Magnetic moments of Dy5NiPb3 (P63/mcm)

The starting structure is Materials Project mp-640372.

Method
VASP relaxed the atoms and the lattice in PBE, with PBE PAW potentials (Ni_pv, Dy_3, Pb_d), a 520 eV cutoff, Gaussian smearing of 0.1 eV and 4×4×4 k-points along the computed cell's own vectors. The spins are collinear and spin–orbit coupling is left out, so no moment has an orbital part. An atom's moment is the part within a sphere round it, so the atoms' moments needn't add up to the cell's.

Computing times, on virtual CPUs of a shared Intel Xeon server
Method | k-points | Work | Runs | Total CPU time
PBE (VASP) | 4×4×4 | 1 cell of 18 atoms, relaxed | 4 | 5.4 h
A total includes any relaxation, mostly from another method's geometry, and further runs for band edges, spin states, other properties or references, whose cells and meshes can differ.

The 4f electrons of Dy are frozen in the core, as in Dy³⁺, so no computed moment includes theirs. By Hund's rules the free ion has 10 μB, from spin and orbit together, and a crystal's field can lower that. The PBE formation energy is against the pure elements, each relaxed by the same method, and has no fitted corrections. In a test on known compounds, such values lay typically 0.05 eV per atom from measured enthalpies, and over 0.18 in one case of ten. It doesn't show whether the crystal is stable against other compounds.

Structure
The crystal is hexagonal (P63/mcm). Its 18-atom cell in extended XYZ format, in Å:
18
Lattice="9.1757 0 0 -4.5878 7.9464 0 0 0 6.6845" pbc="T T T"
Ni 0 0 3.342
Ni 0 0 0
Dy -3.494 6.051 5.013
Dy 3.494 6.051 1.671
Dy 1.094 1.895 5.013
Dy 4.588 2.649 0
Dy -1.094 1.895 1.671
Dy 0 5.298 0
Dy 2.188 0 1.671
Dy 4.588 2.649 3.342
Dy 0 5.298 3.342
Dy 6.987 0 5.013
Pb -1.831 3.171 5.013
Pb -2.757 4.775 1.671
Pb 2.757 4.775 5.013
Pb 5.514 0 1.671
Pb 3.662 0 5.013
Pb 1.831 3.171 1.671

Spin moments in μB, without the 4f electrons of Dy, in the same order of atoms:
PBE: 0.00 0.00 0.00 0.00 0.00 0.00 0.00 0.00 0.00 0.00 0.00 0.00 0.00 0.00 0.00 0.00 0.00 0.00

Results
Net spin moment of the 18-atom cell, without the 4f electrons of Dy: PBE gives 0.00 μB
Formation energy: PBE gives −0.533 eV/atom
Volume: PBE gives 27.08 Å³ per atom

In PBE the state given has no atom with a moment of 0.1 μB or more, and no gap or one of under 0.1 eV. Its spins started with sizes of 1.5 μB on Ni. The crystal was first relaxed from a start with parallel spins, and one other pattern of signs was then tried at that geometry. That ended with much the same moments as the first. An order that wasn't tried may lie lower. The relaxation kept the symmetry of the atoms and their starting spins. Any distortions of under 0.02 Å were then averaged out.